Relaxed structures: CoGaAl2

In CoGaAl2, every Co atom was replaced by Cu, Ir or Pt. Each began in the structure of CoGaAl2, and the atoms and the lattice relaxed within its symmetry.

CoGaAl2 (Cmcm), relaxed in r2SCAN (our DFT code):
{"group": "Cmcm", "cell": {"a": 3.01, "b": 9.194, "c": 7.97}, "sites": [["Al", "8f", 0, 0.3603, 0.0433], ["Co", "4c", 0, 0.2422, 0.75], ["Ga", "4c", 0, 0.0431, 0.25]]}

CoGaAl2 (Cmcm), relaxed in BEEF-vdW (VASP):
{"group": "Cmcm", "cell": {"a": 3.103, "b": 9.224, "c": 8.014}, "sites": [["Al", "8f", 0, 0.3601, 0.0435], ["Co", "4c", 0, 0.2404, 0.75], ["Ga", "4c", 0, 0.044, 0.25]]}

CoGaAl2 (Cmcm), relaxed in LDA (VASP):
{"group": "Cmcm", "cell": {"a": 3.067, "b": 9.004, "c": 7.831}, "sites": [["Al", "8f", 0, 0.3596, 0.046], ["Co", "4c", 0, 0.242, 0.75], ["Ga", "4c", 0, 0.0449, 0.25]]}

CoGaAl2 (Cmcm), relaxed in r2SCAN+rVV10 (our DFT code):
{"group": "Cmcm", "cell": {"a": 2.991, "b": 9.188, "c": 7.965}, "sites": [["Al", "8f", 0, 0.3606, 0.043], ["Co", "4c", 0, 0.2424, 0.75], ["Ga", "4c", 0, 0.0428, 0.25]]}

CoGaAl2 (Cmcm), relaxed in HISS (our DFT code):
{"group": "Cmcm", "cell": {"a": 3.071, "b": 9.034, "c": 7.862}, "sites": [["Al", "8f", 0, 0.3578, 0.0486], ["Co", "4c", 0, 0.2418, 0.75], ["Ga", "4c", 0, 0.0454, 0.25]]}

CoGaAl2 (Cmcm), relaxed in HSE06 (our DFT code):
{"group": "Cmcm", "cell": {"a": 3.102, "b": 9.067, "c": 7.9}, "sites": [["Al", "8f", 0, 0.358, 0.0479], ["Co", "4c", 0, 0.241, 0.75], ["Ga", "4c", 0, 0.0457, 0.25]]}

CuGaAl2 (Cmcm), relaxed in PBEsol (our DFT code):
{"group": "Cmcm", "cell": {"a": 3.752, "b": 8.963, "c": 7.381}, "sites": [["Al", "8f", 0, 0.3576, 0.052], ["Cu", "4c", 0, 0.2334, 0.75], ["Ga", "4c", 0, 0.0537, 0.25]]}

CuGaAl2 (Cmcm), relaxed in r2SCAN+rVV10 (our DFT code):
{"group": "Cmcm", "cell": {"a": 3.773, "b": 8.866, "c": 7.386}, "sites": [["Al", "8f", 0, 0.3567, 0.0528], ["Cu", "4c", 0, 0.2324, 0.75], ["Ga", "4c", 0, 0.0551, 0.25]]}

CuGaAl2 (Cmcm), relaxed in HSE06 (our DFT code):
{"group": "Cmcm", "cell": {"a": 3.796, "b": 9.111, "c": 7.376}, "sites": [["Al", "8f", 0, 0.3577, 0.0517], ["Cu", "4c", 0, 0.2326, 0.75], ["Ga", "4c", 0, 0.0528, 0.25]]}

IrGaAl2 (Cmcm), relaxed in PBEsol (our DFT code):
{"group": "Cmcm", "cell": {"a": 3.045, "b": 9.417, "c": 8.457}, "sites": [["Al", "8f", 0, 0.365, 0.0334], ["Ga", "4c", 0, 0.0394, 0.25], ["Ir", "4c", 0, 0.237, 0.75]]}

IrGaAl2 (Cmcm), relaxed in BEEF-vdW (VASP):
{"group": "Cmcm", "cell": {"a": 3.088, "b": 9.514, "c": 8.536}, "sites": [["Al", "8f", 0, 0.3649, 0.0328], ["Ga", "4c", 0, 0.0395, 0.25], ["Ir", "4c", 0, 0.2359, 0.75]]}

IrGaAl2 (Cmcm), relaxed in LDA (VASP):
{"group": "Cmcm", "cell": {"a": 3.035, "b": 9.35, "c": 8.409}, "sites": [["Al", "8f", 0, 0.3651, 0.0335], ["Ga", "4c", 0, 0.0394, 0.25], ["Ir", "4c", 0, 0.2371, 0.75]]}

IrGaAl2 (Cmcm), relaxed in r2SCAN+rVV10 (our DFT code):
{"group": "Cmcm", "cell": {"a": 3.038, "b": 9.415, "c": 8.445}, "sites": [["Al", "8f", 0, 0.3649, 0.0334], ["Ga", "4c", 0, 0.0388, 0.25], ["Ir", "4c", 0, 0.2375, 0.75]]}

IrGaAl2 (Cmcm), relaxed in HISS (our DFT code):
{"group": "Cmcm", "cell": {"a": 3.015, "b": 9.368, "c": 8.522}, "sites": [["Al", "8f", 0, 0.3649, 0.0344], ["Ga", "4c", 0, 0.0408, 0.25], ["Ir", "4c", 0, 0.2358, 0.75]]}

IrGaAl2 (Cmcm), relaxed in HSE06 (our DFT code):
{"group": "Cmcm", "cell": {"a": 3.045, "b": 9.407, "c": 8.514}, "sites": [["Al", "8f", 0, 0.3648, 0.0344], ["Ga", "4c", 0, 0.0409, 0.25], ["Ir", "4c", 0, 0.2357, 0.75]]}

PtGaAl2 (Cmcm), relaxed in PBEsol (our DFT code):
{"group": "Cmcm", "cell": {"a": 3.715, "b": 8.966, "c": 7.86}, "sites": [["Al", "8f", 0, 0.36, 0.0439], ["Ga", "4c", 0, 0.0629, 0.25], ["Pt", "4c", 0, 0.2232, 0.75]]}

PtGaAl2 (Cmcm), relaxed in r2SCAN+rVV10 (our DFT code):
{"group": "Cmcm", "cell": {"a": 3.748, "b": 8.898, "c": 7.847}, "sites": [["Al", "8f", 0, 0.3591, 0.044], ["Ga", "4c", 0, 0.065, 0.25], ["Pt", "4c", 0, 0.2211, 0.75]]}

PtGaAl2 (Cmcm), relaxed in HSE06 (our DFT code):
{"group": "Cmcm", "cell": {"a": 3.726, "b": 8.95, "c": 7.905}, "sites": [["Al", "8f", 0, 0.3594, 0.044], ["Ga", "4c", 0, 0.0636, 0.25], ["Pt", "4c", 0, 0.2223, 0.75]]}

IrGaAl2 (Cmcm), held on the lattice of CoGaAl2, relaxed in r2SCAN (our DFT code):
{"group": "Cmcm", "cell": {"a": 3.01, "b": 9.194, "c": 7.969}, "sites": [["Al", "8f", 0, 0.3661, 0.0317], ["Ga", "4c", 0, 0.0357, 0.25], ["Ir", "4c", 0, 0.2396, 0.75]]}

IrGaAl2 (Cmcm), held on the lattice of CoGaAl2, relaxed in PBEsol (our DFT code):
{"group": "Cmcm", "cell": {"a": 3.063, "b": 9.12, "c": 7.929}, "sites": [["Al", "8f", 0, 0.3656, 0.033], ["Ga", "4c", 0, 0.0373, 0.25], ["Ir", "4c", 0, 0.239, 0.75]]}

IrGaAl2 (Cmcm), held on the lattice of CoGaAl2, relaxed in r2SCAN+rVV10 (our DFT code):
{"group": "Cmcm", "cell": {"a": 2.991, "b": 9.188, "c": 7.965}, "sites": [["Al", "8f", 0, 0.3663, 0.0314], ["Ga", "4c", 0, 0.0353, 0.25], ["Ir", "4c", 0, 0.2399, 0.75]]}

IrGaAl2 (Cmcm), held on the lattice of CoGaAl2, relaxed in HSE06 (our DFT code):
{"group": "Cmcm", "cell": {"a": 3.104, "b": 9.065, "c": 7.899}, "sites": [["Al", "8f", 0, 0.3644, 0.0345], ["Ga", "4c", 0, 0.0387, 0.25], ["Ir", "4c", 0, 0.2384, 0.75]]}
